Relaxed structures from a DFT study of Ga on Ti's site in TiO2 (P42/mnm)

They can include metastable forms and reference structures, such as a clean host or a free molecule. Learned potentials proposed many of the starting structures, and made any amorphous part.

A periodic cell (GaO52Ti25, charge -1), relaxed in r2SCAN:
78
Lattice="9.1927 0 -2.9531 0 4.5963 -8.8593 4.5963 9.1927 0" pbc="T T T"
O 8.288 5.502 -10.32
Ti 6.962 6.835 -10.344
O 10.092 8.294 -10.333
O 8.3 10.091 -10.337
Ti 11.523 11.511 -10.349
O 10.093 12.891 -10.33
Ga 0.002 4.595 -8.859
Ti 4.592 4.617 -8.857
O 1.4 5.995 -8.86
O 5.989 5.998 -8.851
O 10.593 5.997 -8.857
O 3.198 7.795 -8.859
O 7.791 7.802 -8.853
Ti 4.598 9.163 -8.889
Ti 9.178 9.226 -8.852
O 5.993 10.594 -8.858
O 10.592 10.596 -8.858
O 7.79 12.392 -8.859
O 12.392 12.39 -8.857
Ti 9.197 4.59 -8.841
O 0.908 3.688 -7.367
O 5.495 3.698 -7.388
O 3.694 5.497 -7.38
O 8.3 5.499 -7.388
Ti 2.278 6.882 -7.389
Ti 6.901 6.903 -7.388
O 5.496 8.293 -7.381
O 10.096 8.292 -7.38
O 3.699 10.093 -7.378
O 8.296 10.089 -7.376
O 12.89 10.091 -7.379
Ti 6.841 11.539 -7.385
Ti 11.468 11.498 -7.38
O 3.208 3.194 -5.901
O 7.794 3.206 -5.916
Ti 4.604 4.594 -5.889
Ti 9.204 4.589 -5.889
O 5.998 5.995 -5.908
O 10.595 5.995 -5.905
O 3.199 7.793 -5.906
O 7.794 7.793 -5.904
Ti 4.589 9.201 -5.923
Ti 9.193 9.193 -5.921
O 5.999 10.583 -5.896
O 10.586 10.595 -5.91
Ti 6.954 2.247 -4.427
Ti 2.329 2.291 -4.432
O 0.904 3.698 -4.432
O 5.497 3.7 -4.436
O 10.094 3.696 -4.433
O 3.697 5.497 -4.431
O 8.297 5.495 -4.43
Ti 2.304 6.893 -4.429
Ti 6.893 6.886 -4.425
Ti 11.515 6.902 -4.422
O 5.494 8.289 -4.424
O 10.098 8.293 -4.432
O 8.298 10.091 -4.424
O 12.885 10.101 -4.445
O 1.402 1.399 -2.955
O 6.004 1.396 -2.953
O 3.202 3.194 -2.953
O 7.799 3.195 -2.953
Ti 4.617 4.562 -2.958
O 6.002 5.986 -2.958
O 10.595 5.994 -2.952
O 3.201 7.793 -2.954
O 7.804 7.79 -2.96
O 12.393 7.794 -2.952
Ti 4.598 9.197 -2.97
Ti 9.2 9.171 -2.955
Ti 9.194 4.622 -2.923
O 3.7 0.898 -1.482
Ti 2.27 2.277 -1.464
O 5.493 3.698 -1.474
O 3.701 5.495 -1.479
Ti 6.833 6.95 -1.468
O 5.506 8.286 -1.491

A periodic cell (GaO52Ti25, charge +1), relaxed in r2SCAN:
78
Lattice="9.1927 0 -2.9531 0 4.5963 -8.8593 4.5963 9.1927 0" pbc="T T T"
O 8.301 5.571 -10.29
Ti 6.936 6.912 -10.324
O 10.088 8.211 -10.347
O 8.313 10.071 -10.327
Ti 11.487 11.461 -10.281
O 10.095 12.878 -10.324
Ti 4.597 4.675 -8.881
O 3.103 7.69 -8.869
Ti 4.578 9.213 -8.895
O 5.956 10.635 -8.897
O 12.379 12.393 -8.865
Ti 9.237 4.61 -8.841
O 5.988 6.007 -8.843
O 10.63 6.013 -8.846
O 7.779 7.808 -8.837
Ti 9.198 9.137 -8.796
O 10.586 10.574 -8.845
O 7.831 12.381 -8.848
O 0.865 3.701 -7.371
O 5.5 3.732 -7.385
O 3.668 5.509 -7.388
O 8.289 5.499 -7.371
Ti 6.877 6.873 -7.357
O 5.473 8.284 -7.389
O 10.1 8.282 -7.357
O 3.676 10.055 -7.377
O 8.283 10.068 -7.399
O 12.878 10.118 -7.39
Ti 6.826 11.602 -7.424
Ti 11.427 11.554 -7.382
Ti 11.462 6.848 -7.256
Ti 2.443 7.017 -7.188
O 3.204 3.208 -5.946
O 7.782 3.196 -5.909
Ti 4.572 4.585 -5.891
Ti 9.107 4.573 -5.887
O 5.979 6.008 -5.892
O 10.576 5.979 -5.876
O 7.773 7.8 -5.891
Ti 4.7 9.247 -5.937
Ti 9.147 9.26 -5.903
O 6.008 10.599 -5.932
O 10.55 10.625 -5.917
O 3.234 7.825 -5.824
Ti 2.306 2.314 -4.436
Ti 6.877 2.251 -4.407
O 10.071 3.626 -4.416
O 0.906 3.726 -4.44
O 5.487 3.725 -4.418
O 3.685 5.489 -4.414
O 8.277 5.47 -4.416
Ti 6.89 6.94 -4.426
Ti 11.452 6.889 -4.36
O 5.493 8.32 -4.409
O 10.106 8.292 -4.449
O 8.298 10.097 -4.423
O 12.801 10.076 -4.446
O 1.376 1.44 -3.054
O 3.203 3.181 -2.967
O 7.772 3.207 -2.953
Ti 9.237 4.531 -2.957
Ti 4.661 4.65 -2.951
O 7.831 7.772 -2.963
Ti 9.246 9.156 -2.954
Ti 4.495 9.279 -3.019
O 6.015 1.389 -2.94
O 10.566 5.966 -2.935
O 5.946 6.084 -2.886
O 12.372 7.743 -2.941
O 3.251 7.76 -2.904
Ga 13.528 9.185 -2.88
Ti 2.34 2.296 -1.568
O 3.772 0.92 -1.524
O 5.477 3.703 -1.465
O 3.648 5.446 -1.463
Ti 7.054 6.833 -1.454
O 5.727 8.655 -1.385
O 1.438 0.703 -0.579

A periodic cell (GaO128Ti63, charge -1), relaxed in r2SCAN:
192
Lattice="-9.1927 -9.1927 0 9.1927 -9.1927 0 0 -9.1927 11.8124" pbc="T T T"
O -1.396 -15.189 0
Ti -0.003 -13.79 0
O -3.195 -12.388 0
O 1.397 -12.392 0
O -5.996 -10.589 -0.001
O -1.397 -10.59 0
O 3.199 -10.59 0
Ti -4.6 -9.195 -0.001
Ti 0 -9.193 0
Ti 4.6 -9.191 0
O -7.79 -7.79 -0.001
O -3.199 -7.796 0
O 1.397 -7.796 0
O 5.996 -7.797 0
O -5.995 -5.995 -0.001
O -1.397 -5.994 0
O 3.195 -5.998 0
Ti -4.597 -4.597 0
Ti 0.003 -4.596 0
Ti 4.597 -4.597 0
O -3.198 -3.199 0
O 1.396 -3.197 0
O -1.403 -1.404 0
Ga 0 -0.001 0
O -0.911 -17.475 1.496
Ti -2.255 -16.13 1.472
Ti 2.281 -16.102 1.463
O -3.695 -14.69 1.476
O 0.898 -14.687 1.477
O -5.497 -12.889 1.477
O -0.9 -12.888 1.475
O 3.696 -12.889 1.475
Ti -6.933 -11.454 1.473
Ti -2.301 -11.493 1.477
Ti 2.299 -11.492 1.477
Ti 6.915 -11.474 1.461
O -8.281 -10.105 1.496
O -3.695 -10.093 1.475
O 0.9 -10.093 1.477
O 5.495 -10.092 1.477
O -5.495 -8.295 1.477
O -0.9 -8.293 1.477
O 3.695 -8.293 1.475
Ti -2.3 -6.894 1.476
Ti 2.301 -6.894 1.476
O -3.696 -5.498 1.475
O 0.9 -5.499 1.475
O -0.898 -3.699 1.477
Ti 0.003 -18.389 2.944
Ti -4.594 -13.792 2.92
O -3.204 -16.986 2.956
O 1.401 -16.985 2.955
O -1.399 -15.182 2.956
O 3.199 -15.187 2.95
Ti -0.004 -13.792 2.952
Ti 4.598 -13.788 2.955
O -7.792 -12.397 2.957
O -3.196 -12.389 2.954
O 1.397 -12.391 2.952
O 5.993 -12.393 2.95
O -5.988 -10.594 2.957
O -1.397 -10.59 2.953
O 3.198 -10.59 2.951
O 7.793 -10.594 2.955
Ti -4.6 -9.197 2.951
Ti 0 -9.193 2.957
Ti 4.6 -9.189 2.951
O -3.198 -7.796 2.952
O 1.397 -7.796 2.953
O -1.397 -5.995 2.951
O 3.196 -5.998 2.954
Ti 0.004 -4.595 2.952
O 0.901 -19.287 4.43
O -0.9 -17.485 4.43
O 3.698 -17.486 4.429
Ti -2.305 -16.081 4.422
Ti 2.304 -16.081 4.42
O -3.696 -14.69 4.43
O 0.9 -14.688 4.428
O 5.496 -14.689 4.432
O -5.496 -12.889 4.429
O -0.898 -12.887 4.431
O 3.696 -12.89 4.432
O 8.293 -12.891 4.429
Ti -6.885 -11.5 4.424
Ti -2.297 -11.489 4.432
Ti 2.3 -11.493 4.428
Ti 6.887 -11.499 4.419
O -3.694 -10.091 4.431
O 0.901 -10.094 4.431
O 5.494 -10.093 4.428
O -0.901 -8.292 4.431
O 3.694 -8.296 4.431
Ti -2.3 -6.893 4.428
Ti 2.297 -6.897 4.432
O 0.898 -5.499 4.431
O -1.399 -19.785 5.903
Ti -0.001 -18.386 5.898
O -3.198 -16.987 5.906
O 1.399 -16.986 5.903
O -5.995 -15.188 5.905
O -1.399 -15.188 5.907
O 3.198 -15.188 5.907
Ti -4.596 -13.789 5.891
Ti 0 -13.79 5.906
Ti 4.596 -13.79 5.921
O -7.794 -12.392 5.907
O -3.198 -12.391 5.905
O 1.399 -12.391 5.905
O 5.995 -12.391 5.906
O -5.994 -10.592 5.907
O -1.399 -10.592 5.909
O 3.198 -10.592 5.906
Ti -4.596 -9.193 5.906
Ti 0.001 -9.193 5.914
Ti 4.596 -9.193 5.906
O -3.199 -7.794 5.905
O 1.4 -7.794 5.909
O -1.399 -5.995 5.905
Ti 0 -4.597 5.906
O -0.898 -22.08 7.381
Ti -2.297 -20.682 7.38
Ti 2.3 -20.686 7.384
O -3.694 -19.283 7.381
O 0.901 -19.287 7.381
O -5.494 -17.486 7.384
O -0.901 -17.485 7.381
O 3.694 -17.488 7.381
Ti -6.887 -16.08 7.393
Ti -2.3 -16.086 7.384
Ti 2.297 -16.09 7.38
Ti 6.886 -16.079 7.388
O -8.293 -14.688 7.384
O -3.696 -14.689 7.38
O 0.898 -14.692 7.381
O 5.496 -14.69 7.383
O -5.496 -12.89 7.38
O -0.899 -12.891 7.383
O 3.696 -12.889 7.382
Ti -2.304 -11.497 7.391
Ti 2.305 -11.498 7.39
O -3.698 -10.093 7.383
O 0.9 -10.094 7.382
O -0.901 -8.292 7.382
Ti -0.004 -22.984 8.861
O -3.196 -21.581 8.858
O 1.397 -21.584 8.86
O -1.397 -19.783 8.859
O 3.198 -19.783 8.86
Ti -4.6 -18.39 8.861
Ti 0 -18.386 8.855
Ti 4.6 -18.382 8.861
O -7.793 -16.984 8.857
O -3.198 -16.989 8.861
O 1.397 -16.989 8.859
O 5.988 -16.985 8.856
O -5.993 -15.186 8.862
O -1.397 -15.188 8.86
O 3.196 -15.19 8.858
O 7.793 -15.182 8.855
Ti -4.598 -13.791 8.857
Ti 0.004 -13.788 8.86
Ti 4.595 -13.788 8.892
O -3.199 -12.393 8.861
O 1.399 -12.398 8.856
O -1.401 -10.594 8.857
O 3.205 -10.593 8.856
Ti -0.002 -9.191 8.869
O 0.898 -23.88 10.335
O -0.9 -22.08 10.337
O 3.696 -22.082 10.337
Ti -2.301 -20.685 10.335
Ti 2.3 -20.685 10.336
O -3.695 -19.286 10.337
O 0.9 -19.286 10.335
O 5.495 -19.284 10.335
O -5.495 -17.487 10.335
O -0.9 -17.486 10.335
O 3.695 -17.486 10.337
O 8.281 -17.474 10.316
Ti -2.299 -16.087 10.335
Ti 2.301 -16.086 10.335
Ti 6.934 -16.126 10.339
O -3.696 -14.691 10.337
O 0.9 -14.691 10.337
O 5.497 -14.691 10.335
O -0.898 -12.892 10.335
O 3.695 -12.889 10.336
Ti -2.281 -11.478 10.348
Ti 2.256 -11.45 10.34
O 0.911 -10.104 10.316
Ti -6.915 -16.106 10.351

A periodic cell (GaO128Ti63, charge +1), relaxed in r2SCAN:
192
Lattice="-9.1927 -9.1927 0 9.1927 -9.1927 0 0 -9.1927 11.8124" pbc="T T T"
Ti -4.564 -13.798 0.04
O -3.173 -12.396 0
O -5.943 -10.586 0.022
O -1.371 -10.603 -0.001
Ti 4.597 -9.202 0
O 1.405 -7.79 0
O 5.997 -7.798 0.012
O -1.377 -5.988 0.001
O -3.216 -3.226 -0.001
Ga 8.937 -9.195 0.07
O -0.883 -17.407 1.531
Ti -2.275 -16.08 1.484
O 0.915 -14.767 1.46
O -3.691 -14.673 1.486
O -5.494 -12.89 1.468
O -0.871 -12.908 1.474
O 3.69 -12.931 1.471
Ti -2.278 -11.491 1.477
Ti 2.31 -11.506 1.472
Ti 6.916 -11.489 1.481
Ti -6.959 -11.408 1.466
O -8.32 -10.089 1.496
O -3.666 -10.083 1.475
O 0.917 -10.098 1.47
O 5.508 -10.099 1.472
O -5.495 -8.284 1.464
O -0.888 -8.299 1.467
O 3.703 -8.301 1.47
Ti -2.274 -6.891 1.478
Ti 2.311 -6.892 1.471
O -3.71 -5.521 1.469
O 0.925 -5.477 1.465
O -0.891 -3.694 1.477
Ti 2.454 -15.979 1.657
Ti -4.613 -13.748 2.94
O -3.182 -12.387 2.95
O -5.987 -10.578 2.95
O 3.212 -10.604 2.945
O 7.802 -10.58 2.944
Ti -4.573 -9.208 2.947
Ti 0.004 -9.188 2.928
Ti 4.616 -9.193 2.947
O 1.406 -7.792 2.936
O -1.387 -5.991 2.946
O 3.212 -5.991 2.942
Ti 0.044 -18.37 2.969
O -3.196 -16.979 2.959
O 1.453 -16.979 2.951
O -1.4 -15.168 2.964
O 3.24 -15.165 3.021
Ti 0.012 -13.8 2.953
Ti 4.69 -13.737 2.954
O -7.78 -12.385 2.959
O 1.415 -12.41 2.951
O 6.015 -12.388 2.953
O -1.376 -10.598 2.951
O -3.191 -7.789 2.95
Ti 0.024 -4.587 2.951
O 0.92 -19.268 4.436
O -0.881 -17.477 4.439
O 3.706 -17.492 4.439
Ti -2.299 -16.077 4.431
O -3.684 -14.677 4.426
O 0.918 -14.703 4.435
O 5.507 -14.675 4.434
O -5.48 -12.873 4.434
O -0.877 -12.893 4.425
O 3.714 -12.879 4.42
O 8.304 -12.88 4.421
Ti -6.873 -11.49 4.428
Ti -2.282 -11.502 4.423
Ti 2.316 -11.495 4.425
Ti 6.933 -11.465 4.446
O -3.682 -10.097 4.425
O 0.913 -10.095 4.414
O 5.515 -10.097 4.422
O -0.888 -8.296 4.42
O 3.707 -8.3 4.419
Ti -2.292 -6.892 4.426
Ti 2.319 -6.888 4.395
O 0.91 -5.498 4.421
Ti 2.279 -16.136 4.535
O -1.375 -19.792 5.91
Ti -4.582 -18.379 5.897
Ti -0.011 -18.395 5.913
O -3.181 -16.981 5.905
O 1.4 -16.988 5.945
O -5.976 -15.183 5.866
O -1.374 -15.18 5.91
O 3.211 -15.189 5.917
Ti -9.178 -13.789 5.899
Ti -4.569 -13.799 5.895
Ti 0.028 -13.79 5.909
Ti 4.578 -13.749 5.901
O -7.787 -12.384 5.898
O -3.174 -12.388 5.913
O 1.41 -12.38 5.908
O 6.008 -12.385 5.902
O -5.974 -10.599 5.916
O -1.379 -10.589 5.898
O 3.203 -10.584 5.908
Ti -4.584 -9.196 5.906
Ti 0.033 -9.215 5.861
O -3.195 -7.788 5.899
O 1.409 -7.802 5.871
O -1.395 -5.986 5.899
Ti -6.883 -16.11 7.314
O -0.888 -22.093 7.388
Ti -2.286 -20.706 7.398
Ti 2.31 -20.695 7.383
O -3.658 -19.289 7.359
O 0.915 -19.29 7.386
O -5.464 -17.486 7.37
O -0.882 -17.489 7.385
O 3.698 -17.492 7.382
Ti -2.268 -16.079 7.379
Ti 2.325 -16.069 7.435
Ti 6.863 -16.046 7.37
O -8.272 -14.682 7.359
O -3.682 -14.692 7.381
O 0.937 -14.659 7.404
O 5.499 -14.666 7.374
O -5.487 -12.907 7.382
O -0.882 -12.88 7.38
O 3.683 -12.89 7.393
Ti -2.264 -11.473 7.371
Ti 2.286 -11.45 7.394
O -3.665 -10.087 7.389
O 0.895 -10.07 7.383
O -0.916 -8.277 7.353
Ti -4.525 -18.388 8.843
O -7.806 -16.96 8.753
O -3.147 -16.991 8.848
O 5.969 -16.965 8.835
O -5.979 -15.214 8.822
O 7.798 -15.193 8.845
Ti -4.561 -13.775 8.844
O -3.193 -12.393 8.841
O 3.248 -10.586 8.84
Ti -0.09 -9.095 8.791
Ti 0.014 -23.017 8.851
O -3.184 -21.587 8.861
O 1.411 -21.607 8.861
O -1.377 -19.793 8.858
O 3.213 -19.8 8.861
Ti 0.018 -18.396 8.856
Ti 4.6 -18.387 8.857
O 1.41 -16.978 8.868
O -1.374 -15.173 8.859
O 3.221 -15.187 8.876
Ti 4.629 -13.793 8.855
Ti 0.022 -13.749 8.867
O 1.364 -12.28 8.923
O -1.335 -10.611 8.887
Ti -6.838 -16.094 10.214
O 0.903 -23.963 10.346
O -0.87 -22.103 10.331
O 3.691 -22.122 10.335
Ti -2.263 -20.696 10.345
Ti 2.302 -20.706 10.331
O -3.662 -19.298 10.337
O 0.92 -19.292 10.334
O 5.509 -19.29 10.327
O -5.4 -17.463 10.29
O -0.879 -17.489 10.335
O 3.7 -17.493 10.339
O 8.214 -17.507 10.3
Ti -2.258 -16.075 10.33
Ti 6.883 -16.107 10.337
O -3.703 -14.712 10.335
O 0.931 -14.662 10.334
O 5.492 -14.681 10.33
O -0.915 -12.908 10.339
O 3.716 -12.87 10.337
Ti -2.322 -11.515 10.335
Ti 2.308 -16.086 10.359
Ti 2.447 -11.503 10.351
O 1.146 -9.723 10.419
O -7.746 -17.681 11.227
O -1.407 -24.378 11.802
Ti 0.02 -23.015 11.809
O 1.41 -21.607 11.81
O 3.215 -19.806 11.809
Ti -4.558 -18.351 11.795
Ti 0.019 -18.396 11.8
O -3.167 -16.988 11.811
O -6.079 -15.299 11.799
O 3.217 -15.188 11.81
Ti -4.599 -13.81 11.801
Ti 0.024 -13.766 11.808
O 1.386 -12.321 11.772
O -1.418 -10.645 11.797

A periodic cell (GaO52Ti25, charge +1), relaxed in HSE06:
78
Lattice="9.1927 0 -2.9531 0 4.5963 -8.8593 4.5963 9.1927 0" pbc="T T T"
O 8.295 5.564 -10.282
Ti 6.952 6.912 -10.322
O 10.087 8.222 -10.346
O 8.319 10.068 -10.324
Ti 11.495 11.457 -10.266
O 10.088 12.887 -10.324
Ti 4.604 4.684 -8.876
O 3.078 7.665 -8.868
Ti 4.603 9.24 -8.904
O 5.969 10.643 -8.892
O 12.368 12.385 -8.863
Ti 9.253 4.62 -8.823
O 5.989 6.014 -8.84
O 10.633 6.019 -8.841
O 7.778 7.796 -8.837
Ti 9.199 9.126 -8.777
O 10.594 10.582 -8.846
O 7.821 12.375 -8.846
O 0.864 3.706 -7.353
O 5.493 3.734 -7.38
O 3.679 5.5 -7.386
O 8.29 5.495 -7.365
O 5.47 8.294 -7.39
O 10.097 8.285 -7.359
O 3.687 10.055 -7.382
O 8.303 10.051 -7.398
O 12.885 10.109 -7.389
Ti 6.811 11.633 -7.425
Ti 11.413 11.566 -7.381
Ti 6.871 6.87 -7.35
Ti 11.46 6.837 -7.242
Ti 2.452 7.025 -7.176
O 3.198 3.208 -5.943
O 7.772 3.196 -5.911
Ti 4.564 4.581 -5.883
Ti 9.081 4.569 -5.88
O 5.988 6.014 -5.892
O 10.587 5.983 -5.879
O 7.767 7.79 -5.888
Ti 4.718 9.253 -5.946
Ti 9.144 9.271 -5.901
O 6.015 10.599 -5.933
O 10.551 10.632 -5.919
O 3.231 7.82 -5.836
O 12.784 10.076 -4.474
Ti 6.877 2.242 -4.404
Ti 2.302 2.309 -4.434
O 10.062 3.629 -4.413
O 0.896 3.731 -4.441
O 5.474 3.732 -4.417
O 3.696 5.486 -4.408
O 8.292 5.46 -4.418
Ti 11.442 6.891 -4.359
Ti 6.885 6.954 -4.429
O 5.488 8.32 -4.42
O 10.1 8.295 -4.443
O 8.306 10.088 -4.426
O 1.381 1.446 -3.068
O 3.192 3.165 -2.964
Ti 9.255 4.521 -2.964
O 7.825 7.765 -2.964
Ti 4.482 9.278 -3.037
O 6.013 1.402 -2.94
O 7.769 3.194 -2.949
Ti 4.68 4.66 -2.95
O 10.58 5.967 -2.938
O 5.965 6.075 -2.89
O 12.357 7.734 -2.947
O 3.239 7.756 -2.909
Ti 9.255 9.152 -2.948
Ga 13.507 9.19 -2.891
Ti 2.349 2.294 -1.58
O 3.772 0.902 -1.518
O 5.472 3.715 -1.46
O 3.665 5.446 -1.458
Ti 7.087 6.814 -1.456
O 5.713 8.684 -1.402
O 1.408 0.693 -0.614

A periodic cell (GaO52Ti25, charge -1), relaxed in HSE06:
78
Lattice="9.1927 0 -2.9531 0 4.5963 -8.8593 4.5963 9.1927 0" pbc="T T T"
Ti 11.518 11.506 -10.351
O 8.287 5.502 -10.304
Ti 6.964 6.83 -10.341
O 10.087 8.298 -10.334
O 8.31 10.079 -10.338
O 10.086 12.898 -10.332
Ga 0.003 4.595 -8.859
Ti 4.59 4.617 -8.857
O 1.421 6.015 -8.86
O 10.6 6.003 -8.86
O 3.198 7.794 -8.86
O 7.786 7.793 -8.851
Ti 4.6 9.166 -8.89
Ti 9.177 9.227 -8.852
O 6 10.607 -8.858
O 10.596 10.601 -8.853
O 7.78 12.388 -8.859
O 12.384 12.384 -8.859
Ti 9.198 4.589 -8.831
O 5.994 6.001 -8.849
O 5.488 3.704 -7.386
O 3.703 5.49 -7.381
O 8.303 5.492 -7.382
Ti 2.284 6.89 -7.391
Ti 6.899 6.903 -7.388
O 5.491 8.301 -7.382
O 10.09 8.296 -7.379
O 3.706 10.089 -7.376
O 8.307 10.079 -7.378
O 12.897 10.086 -7.385
Ti 6.836 11.544 -7.383
Ti 11.464 11.499 -7.379
O 0.908 3.688 -7.35
O 3.201 3.191 -5.9
O 7.789 3.198 -5.915
Ti 4.605 4.595 -5.887
Ti 9.203 4.589 -5.887
O 6.004 6.001 -5.905
O 10.599 5.999 -5.908
O 3.194 7.789 -5.903
O 7.789 7.787 -5.906
Ti 4.59 9.201 -5.924
Ti 9.192 9.192 -5.924
O 6.004 10.591 -5.896
O 10.593 10.598 -5.912
O 12.886 10.1 -4.461
Ti 6.958 2.242 -4.429
Ti 2.332 2.29 -4.433
O 0.897 3.703 -4.427
O 5.486 3.71 -4.433
O 10.088 3.7 -4.435
O 3.703 5.493 -4.433
O 8.302 5.488 -4.429
Ti 2.303 6.894 -4.429
Ti 6.895 6.886 -4.425
Ti 11.509 6.896 -4.422
O 5.491 8.296 -4.429
O 10.09 8.299 -4.431
O 8.305 10.085 -4.425
O 1.409 1.404 -2.952
O 6.014 1.4 -2.953
O 3.198 3.189 -2.959
O 7.794 3.181 -2.953
Ti 4.618 4.561 -2.958
O 6.007 5.996 -2.96
O 10.595 5.995 -2.952
O 3.194 7.786 -2.952
O 7.799 7.787 -2.962
O 12.373 7.773 -2.952
Ti 4.598 9.198 -2.979
Ti 9.201 9.171 -2.955
Ti 9.192 4.619 -2.92
O 3.707 0.891 -1.48
Ti 2.274 2.283 -1.463
O 5.483 3.71 -1.474
O 3.706 5.492 -1.477
Ti 6.83 6.955 -1.471
O 5.506 8.286 -1.508

A periodic cell (GaO52Ti25, net moment 1 μB), relaxed in HSE06:
78
Lattice="9.1927 0 -2.9531 0 4.5963 -8.8593 4.5963 9.1927 0" pbc="T T T"
O 8.28 5.514 -10.333
Ti 6.78 7.013 -10.349
O 10.1 8.305 -10.332
O 8.311 10.079 -10.335
Ti 11.51 11.537 -10.34
O 10.081 12.892 -10.332
Ti 4.562 4.619 -8.854
O 1.405 6.007 -8.852
O 6.007 6.001 -8.869
O 10.573 5.993 -8.878
O 3.187 7.79 -8.864
O 7.791 7.783 -8.869
Ti 9.177 9.243 -8.852
O 5.994 10.602 -8.863
O 7.783 12.384 -8.862
O 12.394 12.412 -8.875
Ti 4.545 9.214 -8.844
O 10.605 10.606 -8.848
Ti 9.297 4.497 -8.746
O 0.91 3.684 -7.357
O 5.495 3.702 -7.391
O 3.709 5.487 -7.383
O 8.315 5.478 -7.379
Ti 2.289 6.874 -7.39
Ti 6.933 6.863 -7.404
Ti 11.485 6.918 -7.383
O 5.486 8.301 -7.396
O 10.088 8.293 -7.384
O 3.705 10.085 -7.375
O 8.312 10.073 -7.379
O 12.907 10.09 -7.394
Ti 6.851 11.53 -7.392
Ti 11.478 11.48 -7.369
O 3.203 3.179 -5.904
O 7.788 3.196 -5.902
Ti 4.642 4.56 -5.907
O 6.013 5.994 -5.913
O 10.596 6.005 -5.901
O 3.19 7.778 -5.901
O 7.798 7.782 -5.913
Ti 4.624 9.17 -5.925
Ti 9.199 9.169 -5.924
O 6.015 10.585 -5.898
O 10.603 10.598 -5.914
Ti 9.173 4.623 -5.841
O 12.897 10.088 -4.458
Ti 2.379 2.241 -4.433
Ti 6.978 2.229 -4.419
O 0.918 3.683 -4.404
O 5.477 3.715 -4.421
O 10.086 3.701 -4.428
O 3.693 5.488 -4.443
O 8.305 5.486 -4.421
Ti 6.884 6.894 -4.434
Ti 11.506 6.904 -4.428
O 5.493 8.292 -4.434
O 10.097 8.302 -4.43
O 8.314 10.079 -4.427
O 1.414 1.395 -2.955
O 3.198 3.187 -2.95
Ti 4.555 4.618 -3.006
O 6.005 5.995 -2.966
O 3.189 7.789 -2.968
O 7.802 7.779 -2.968
Ti 4.594 9.216 -2.983
O 6.011 1.4 -2.939
O 7.795 3.184 -2.943
Ti 9.223 4.609 -2.895
O 10.604 6.006 -2.95
O 12.38 7.795 -2.938
Ti 9.203 9.154 -2.941
O 3.705 0.888 -1.479
Ti 2.267 2.292 -1.474
O 5.471 3.725 -1.477
O 3.696 5.506 -1.475
Ti 6.83 6.934 -1.478
O 5.51 8.276 -1.524
Ga 4.65 9.145 -0.03

A periodic cell (GaO52Ti25, charge +1), relaxed in DD-RSH-CAM:
78
Lattice="9.1927 0 -2.9531 0 4.5963 -8.8593 4.5963 9.1927 0" pbc="T T T"
O 8.287 5.558 -10.277
Ti 6.944 6.909 -10.32
O 10.092 8.228 -10.338
O 8.327 10.059 -10.323
Ti 11.489 11.453 -10.27
O 10.082 12.89 -10.323
Ti 4.609 4.677 -8.872
O 3.06 7.643 -8.867
Ti 4.625 9.257 -8.895
O 5.982 10.642 -8.894
O 7.815 12.37 -8.851
O 12.362 12.384 -8.864
Ti 9.248 4.629 -8.825
O 5.988 6.016 -8.837
O 10.639 6.023 -8.841
O 7.781 7.792 -8.836
Ti 9.202 9.126 -8.777
O 10.594 10.583 -8.844
O 5.488 3.735 -7.378
O 3.686 5.501 -7.377
O 8.29 5.494 -7.36
O 5.47 8.302 -7.386
O 10.097 8.284 -7.358
O 8.313 10.047 -7.393
O 3.695 10.059 -7.381
O 12.891 10.111 -7.391
Ti 6.809 11.642 -7.421
Ti 11.417 11.561 -7.388
O 0.86 3.708 -7.342
Ti 11.468 6.842 -7.253
Ti 6.874 6.877 -7.349
Ti 2.451 7.024 -7.182
O 3.193 3.211 -5.941
O 7.768 3.197 -5.914
Ti 4.571 4.584 -5.88
Ti 9.09 4.567 -5.886
O 5.992 6.018 -5.888
O 10.595 5.992 -5.883
O 7.762 7.791 -5.885
Ti 4.709 9.255 -5.94
Ti 9.154 9.263 -5.902
O 6.014 10.605 -5.937
O 10.554 10.636 -5.918
O 3.23 7.817 -5.843
O 12.773 10.076 -4.486
Ti 2.299 2.309 -4.442
Ti 6.88 2.25 -4.407
O 10.063 3.631 -4.418
O 0.893 3.731 -4.442
O 5.47 3.733 -4.412
O 3.699 5.488 -4.406
O 8.303 5.456 -4.419
Ti 11.438 6.887 -4.363
Ti 6.879 6.954 -4.425
O 5.486 8.326 -4.421
O 10.096 8.296 -4.434
O 8.31 10.085 -4.43
O 1.382 1.448 -3.07
O 3.186 3.158 -2.968
Ti 9.258 4.519 -2.97
O 7.826 7.761 -2.959
Ti 4.485 9.285 -3.03
O 6.013 1.406 -2.94
O 7.771 3.187 -2.944
Ti 4.671 4.657 -2.945
O 10.582 5.964 -2.938
O 5.977 6.062 -2.891
O 12.34 7.725 -2.941
O 3.23 7.761 -2.91
Ti 9.25 9.164 -2.948
Ga 13.496 9.183 -2.895
Ti 2.353 2.284 -1.586
O 3.768 0.899 -1.514
O 5.474 3.723 -1.459
O 3.676 5.449 -1.455
Ti 7.105 6.805 -1.465
O 5.693 8.687 -1.408
O 1.39 0.694 -0.63
